Relaxed structures: CuP2

Films of CuP2 with (001) faces were cut to different thicknesses. Each has the bulk's composition, and bare surfaces. The in-plane lattice was held at the bulk's, and all atoms relaxed.

CuP2 (P21/c), relaxed in PBEsol (GPAW):
{"group": "P2_1/c", "cell": {"a": 5.755, "b": 4.776, "c": 7.453, "beta": 112.81}, "sites": [["Cu", "4e", 0.1454, 0.5343, 0.4178], ["P", "4e", 0.2433, 0.2235, 0.6968], ["P", "4e", 0.4049, 0.6183, 0.079]]}

The (001) surface of CuP2 (P21/c), 3.4 Å film, relaxed in r2SCAN (VASP):
6
Lattice="5.7655 0 0 0 4.7894 0 0 0 15.6978" pbc="T T F"
P 3.576 3.862 6.639
P 1.812 0.19 6.824
Cu 3.692 1.479 7.322
Cu 4.944 3.31 8.376
P 1.058 4.599 8.873
P 5.059 0.927 9.059

The (001) surface of CuP2 (P21/c), 6.9 Å film, relaxed in r2SCAN (VASP):
12
Lattice="5.7655 0 0 0 4.7894 0 0 0 19.1259" pbc="T T F"
P 3.103 3.297 6.613
P 2.344 0.451 7.036
Cu 5.073 2.939 7.598
P 0.735 4.459 8.248
Cu 3.087 2.004 8.641
P 5.254 1.218 9.173
P 1.934 3.613 9.953
Cu 4.101 4.399 10.485
P 0.687 2.065 10.878
Cu 2.115 0.544 11.528
P 4.844 2.845 12.09
P 4.085 0.902 12.513

The (001) surface of CuP2 (P21/c), 6.9 Å film, relaxed in PBEsol (GPAW):
12
Lattice="5.7575 0 0 0 4.7757 0 0 0 19.1259" pbc="T T F"
P 3.028 3.225 6.67
P 2.397 0.481 7.082
Cu 5.017 2.947 7.628
P 0.726 4.458 8.208
Cu 3.092 1.974 8.764
P 5.267 1.242 9.187
P 1.911 3.63 9.939
Cu 4.086 4.361 10.362
P 0.694 2.07 10.918
Cu 2.161 0.56 11.498
P 4.781 2.868 12.044
P 4.15 0.838 12.456

The (001) surface of CuP2 (P21/c), 10.3 Å film, relaxed in r2SCAN (VASP):
18
Lattice="5.7655 0 0 0 4.7894 0 0 0 22.554" pbc="T T F"
P 3.114 3.024 6.604
P 2.354 0.187 7.014
Cu 5.091 2.727 7.589
P 0.784 4.195 8.288
Cu 3.112 1.695 8.602
P 5.306 1.02 9.165
P 2.076 3.342 9.899
Cu 3.895 4.665 10.6
P 0.785 1.812 10.798
P 4.955 2.978 11.756
Cu 1.845 0.124 11.954
P 3.664 1.448 12.655
P 0.434 3.77 13.389
Cu 2.628 3.095 13.952
P 4.956 0.594 14.266
Cu 0.649 2.063 14.965
P 3.386 4.603 15.54
P 2.626 1.766 15.95

The (001) surface of CuP2 (P21/c), 13.7 Å film, relaxed in r2SCAN (VASP):
24
Lattice="5.7655 0 0 0 4.7894 0 0 0 25.9821" pbc="T T F"
P 3.111 3.163 6.596
P 2.361 0.33 7.006
Cu 5.088 2.867 7.577
P 0.782 4.339 8.269
Cu 3.115 1.831 8.601
P 5.302 1.155 9.153
P 2.072 3.493 9.887
Cu 3.934 4.76 10.618
P 0.792 1.958 10.767
Cu 1.828 0.276 11.844
P 4.99 3.092 11.806
P 3.719 1.473 12.633
P 0.573 3.868 13.35
Cu 2.464 2.671 14.138
P 5.068 0.697 14.176
P 3.5 4.353 15.215
Cu 0.358 2.365 15.364
P 2.22 1.098 16.095
P 4.756 3.55 16.829
Cu 1.177 4.226 17.381
P 3.51 1.944 17.713
Cu 4.97 0.473 18.405
P 1.931 2.725 18.976
P 1.181 0.768 19.386
